Relaxed structures: Ta2NbRu4Co5

One point defect at a time was put into Ta2NbRu4Co5: Co vacancy (next to 4 Co, 2 Nb, 4 Ru and 2 Ta); Ru vacancy (next to 6 Co, 1 Nb, 2 Ru and 3 Ta); Ta vacancy (next to 6 Co and 6 Ru). The perfect cell has 24 atoms. Its lattice was held, and the atoms relaxed.

Ta2NbRu4Co5 (Pm), relaxed in r2SCAN:
{"group": "Pm", "cell": {"a": 5.283, "b": 3.728, "c": 8.352, "beta": 108.4}, "sites": [["Co", "1b", 0.002, 0.5, 0.5011], ["Co", "1b", 0.1628, 0.5, 0.8278], ["Co", "1b", 0.5032, 0.5, 0.5061], ["Co", "1b", 0.6657, 0.5, 0.8327], ["Co", "1b", 0.8337, 0.5, 0.1661], ["Nb", "1a", 0.6724, 0, 0.3362], ["Ru", "1a", 0.1646, 0, 0.336], ["Ru", "1a", 0.5017, 0, 0.9971], ["Ru", "1a", 0.833, 0, 0.6665], ["Ru", "1b", 0.3334, 0.5, 0.1669], ["Ta", "1a", 0.3331, 0, 0.6667], ["Ta", "1a", 0.9943, 0, 0.9967]]}

Ta2NbRu4Co5 (Pm), relaxed in PBEsol:
{"group": "Pm", "cell": {"a": 5.269, "b": 3.702, "c": 8.328, "beta": 108.4}, "sites": [["Co", "1b", 0.0017, 0.5, 0.5009], ["Co", "1b", 0.1626, 0.5, 0.8283], ["Co", "1b", 0.5037, 0.5, 0.5053], ["Co", "1b", 0.6654, 0.5, 0.8326], ["Co", "1b", 0.8337, 0.5, 0.1665], ["Nb", "1a", 0.6728, 0, 0.3363], ["Ru", "1a", 0.1649, 0, 0.3359], ["Ru", "1a", 0.5014, 0, 0.9975], ["Ru", "1a", 0.833, 0, 0.6663], ["Ru", "1b", 0.3337, 0.5, 0.1671], ["Ta", "1a", 0.3332, 0, 0.6667], ["Ta", "1a", 0.9938, 0, 0.9966]]}

A neutral Co vacancy (next to 4 Co, 2 Nb, 4 Ru and 2 Ta) in Ta2NbRu4Co5 (Pm), 24-atom cell, relaxed in r2SCAN:
23
Lattice="-5.2833 3.7278 0.0017 -5.2833 -3.7278 0.0017 2.6391 0 7.9245" pbc="T T T"
Co -3.975 -1.864 1.194
Ru -6.648 -1.864 1.348
Co -3.973 1.864 1.323
Ru -6.588 1.864 1.388
Ru -5.265 -0.091 2.677
Nb -7.991 0.047 2.685
Nb -2.707 -0.047 2.683
Ru 0.019 0.091 2.676
Co -6.478 1.864 4.033
Co -3.971 1.864 3.979
Co -1.448 1.864 4.005
Ta -5.241 -0.058 5.274
Ru -2.628 -0.083 5.275
Ru -7.911 0.083 5.277
Ta 0.042 0.058 5.272
Co -3.945 -1.864 6.635
Co -1.281 -1.864 6.581
Co -3.968 1.864 6.554
Co -1.345 1.864 6.552
Ru -5.305 -0.001 7.901
Ta -2.627 0.028 7.901
Ru -0.022 0.001 7.899
Ta -2.627 3.7 7.901

A neutral Co vacancy (next to 4 Co, 2 Nb, 4 Ru and 2 Ta) in Ta2NbRu4Co5 (Pm), 24-atom cell, relaxed in PBEsol:
23
Lattice="-5.2686 3.7021 0.002 -5.2686 -3.7021 0.002 2.6313 0 7.9017" pbc="T T T"
Co -3.966 -1.851 1.196
Ru -6.637 -1.851 1.349
Co -3.96 1.851 1.324
Ru -6.574 1.851 1.379
Ru -5.263 -0.084 2.664
Nb -2.71 -0.056 2.683
Nb -7.979 0.056 2.685
Ru 0.006 0.084 2.662
Co -6.465 1.851 4.017
Co -3.961 1.851 3.965
Co -1.447 1.851 3.988
Ta -5.218 -0.066 5.253
Ru -2.613 -0.081 5.26
Ru -7.881 0.081 5.262
Ta 0.05 0.066 5.251
Co -3.955 1.851 6.538
Co -1.332 1.851 6.538
Co -3.93 -1.851 6.625
Co -1.272 -1.851 6.559
Ru -5.288 0 7.882
Ta -2.618 0.028 7.876
Ru -0.019 0 7.88
Ta -2.618 3.674 7.876

A neutral Ru vacancy (next to 6 Co, 1 Nb, 2 Ru and 3 Ta) in Ta2NbRu4Co5 (Pm), 24-atom cell, relaxed in r2SCAN:
23
Lattice="-5.2833 3.7278 0.0017 -5.2833 -3.7278 0.0017 2.6391 0 7.9245" pbc="T T T"
Ru -6.645 -1.88 1.261
Co -3.984 -1.812 1.33
Co -3.984 1.812 1.33
Ru -6.645 1.88 1.261
Nb -7.968 0 2.608
Ru -0.007 0 2.596
Ru -5.274 0 2.729
Nb -2.675 0 2.695
Co -6.609 -1.849 4.008
Co -3.974 -1.848 3.978
Co -6.609 1.849 4.008
Co -3.974 1.848 3.978
Ta 0.006 0 5.239
Ru -7.904 0 5.268
Ru -2.654 0 5.32
Ta -5.276 0 5.397
Co -3.927 -1.925 6.571
Co -1.301 -1.843 6.618
Co -1.301 1.843 6.618
Co -3.927 1.925 6.571
Ta -7.747 0 7.892
Ta -2.704 0 7.917
Ru -0.035 0 7.884

A neutral Ru vacancy (next to 6 Co, 1 Nb, 2 Ru and 3 Ta) in Ta2NbRu4Co5 (Pm), 24-atom cell, relaxed in PBEsol:
23
Lattice="-5.2686 3.7021 0.002 -5.2686 -3.7021 0.002 2.6313 0 7.9017" pbc="T T T"
Ru -6.623 -1.868 1.263
Co -3.972 -1.796 1.327
Co -3.972 1.796 1.327
Ru -6.623 1.868 1.263
Nb -7.949 0 2.596
Ru -0.007 0 2.593
Ru -5.263 0 2.718
Nb -2.666 0 2.687
Co -6.595 -1.832 3.992
Co -3.964 -1.836 3.965
Co -6.595 1.832 3.992
Co -3.964 1.836 3.965
Ta 0.003 0 5.226
Ru -7.884 0 5.252
Ru -2.646 0 5.299
Ta -5.261 0 5.387
Co -3.915 -1.915 6.555
Co -1.299 -1.825 6.6
Co -1.299 1.825 6.6
Co -3.915 1.915 6.555
Ta -7.72 0 7.874
Ta -2.701 0 7.888
Ru -0.031 0 7.865

A neutral Ta vacancy (next to 6 Co and 6 Ru) in Ta2NbRu4Co5 (Pm), 24-atom cell, relaxed in r2SCAN:
23
Lattice="-5.2833 3.7278 0.0017 -5.2833 -3.7278 0.0017 2.6391 0 7.9245" pbc="T T T"
Ru -8.186 0 0.026
Ru -6.533 -1.928 1.252
Co -3.966 -1.89 1.278
Ru -6.533 1.928 1.252
Co -3.966 1.89 1.278
Ru 0.037 0 2.538
Nb -2.691 0 2.634
Nb -7.908 0 2.736
Ru -5.266 0 2.699
Co -3.966 -1.86 3.976
Co -1.32 -1.873 4.014
Co -3.966 1.86 3.976
Co -1.32 1.873 4.014
Ta -0.029 0 5.234
Ta -5.271 0 5.335
Ru -2.652 0 5.263
Ru -7.938 0 5.461
Co -3.947 -1.875 6.582
Co -1.354 -1.868 6.629
Co -3.947 1.875 6.582
Co -1.354 1.868 6.629
Ta -2.629 0 7.894
Ru 0.118 0 7.877

A neutral Ta vacancy (next to 6 Co and 6 Ru) in Ta2NbRu4Co5 (Pm), 24-atom cell, relaxed in PBEsol:
23
Lattice="-5.2686 3.7021 0.002 -5.2686 -3.7021 0.002 2.6313 0 7.9017" pbc="T T T"
Ru -8.136 0 0.027
Ru -6.516 -1.923 1.249
Ru -6.516 1.923 1.249
Co -3.962 -1.888 1.274
Co -3.962 1.888 1.274
Ru 0.038 0 2.548
Nb -2.686 0 2.63
Nb -7.882 0 2.712
Ru -5.256 0 2.686
Co -1.32 -1.86 3.996
Co -3.955 -1.847 3.963
Co -3.955 1.847 3.963
Co -1.32 1.86 3.996
Ta -0.031 0 5.227
Ta -5.251 0 5.317
Ru -2.643 0 5.25
Ru -7.911 0 5.425
Co -3.923 -1.879 6.571
Co -1.361 -1.872 6.617
Co -3.923 1.879 6.571
Co -1.361 1.872 6.617
Ta -2.624 0 7.875
Ru 0.097 0 7.854
